Crystal record: Mg3Fe2Ga (Fd-3m)

The starting structure is that of Mg3Ni2Ga (Fd-3m), with Ni replaced by Fe.

VASP relaxed the atoms and the lattice in PBE, with PBE PAW potentials (Mg, Fe_pv, Ga_d), a 520 eV cutoff, Gaussian smearing of 0.1 eV and 4×4×4 k-points along the computed cell's own vectors. The spins are collinear and spin–orbit coupling is left out, so no moment has an orbital part. An atom's moment is the part within a sphere round it, so the atoms' moments needn't add up to the cell's. In a test, such moments on V to Ni lay typically 0.2 to 0.4 μB from measured ordered moments. In a test, a search of spin orders like the one below ended with antiparallel spins for three in four known antiferromagnets, and with parallel ones for seven in eight ferromagnets.

Computing times, on virtual CPUs of a shared server
Method | k-points | Work | Runs | Total CPU time
PBE (VASP) | 4×4×4 | 1 cell of 24 atoms, relaxed | 4 | 1.7 h
A total includes any relaxation, mostly from another method's geometry, and further runs for band edges, spin states, other properties or references, whose cells and meshes can differ.

The PBE formation energy is against the pure elements, each relaxed by the same method, and has no fitted corrections. In a test on known compounds, such values lay typically 0.05 eV per atom from measured enthalpies, and over 0.18 in one case of ten. It doesn't show whether the crystal is stable against other compounds.

The crystal is cubic (Fd-3m). Its 24-atom cell in fractional coordinates:
a, b, c = 8.343, 8.343, 8.343 Å; α, β, γ = 60°, 60°, 60°
Mg 0.4433 0.0567 0.0567
Mg 0.8067 0.1933 0.8067
Mg 0.0567 0.4433 0.4433
Mg 0.1933 0.8067 0.1933
Mg 0.0567 0.4433 0.0567
Mg 0.8067 0.8067 0.1933
Mg 0.4433 0.0567 0.4433
Mg 0.1933 0.1933 0.8067
Mg 0.8067 0.1933 0.1933
Mg 0.0567 0.0567 0.4433
Mg 0.1933 0.8067 0.8067
Mg 0.4433 0.4433 0.0567
Fe 0.824 0.824 0.824
Fe 0.722 0.426 0.426
Fe 0.824 0.824 0.528
Fe 0.426 0.722 0.426
Fe 0.528 0.824 0.824
Fe 0.426 0.426 0.426
Fe 0.824 0.528 0.824
Fe 0.426 0.426 0.722
Ga 0.625 0.625 0.625
Ga 0.125 0.625 0.625
Ga 0.625 0.625 0.125
Ga 0.625 0.125 0.625

Spin moments in μB, in the same order of atoms:
PBE: −0.02 −0.02 −0.02 −0.02 −0.02 −0.02 −0.02 −0.02 −0.02 −0.02 −0.02 −0.02 2.31 2.31 2.31 2.31 2.31 2.31 2.31 2.31 −0.08 −0.08 −0.08 −0.08

Property | Method and value
Net spin moment of the 24-atom cell | PBE gives 17.60 μB
Formation energy | PBE gives −0.052 eV/atom
Volume | PBE gives 17.11 Å³ per atom

In PBE the state given has parallel spins, and no gap or one of under 0.1 eV. Its spins started with sizes of 3 μB on Fe. The crystal was first relaxed from a start with parallel spins, and two other patterns of signs were then tried at that geometry. The first state is the one given. The nearest other had antiparallel spins that cancel, and lay 27 meV per atom of Fe above it. An order that wasn't tried may lie lower. The relaxation kept the symmetry of the atoms and their starting spins. Any distortions of under 0.02 Å were then averaged out.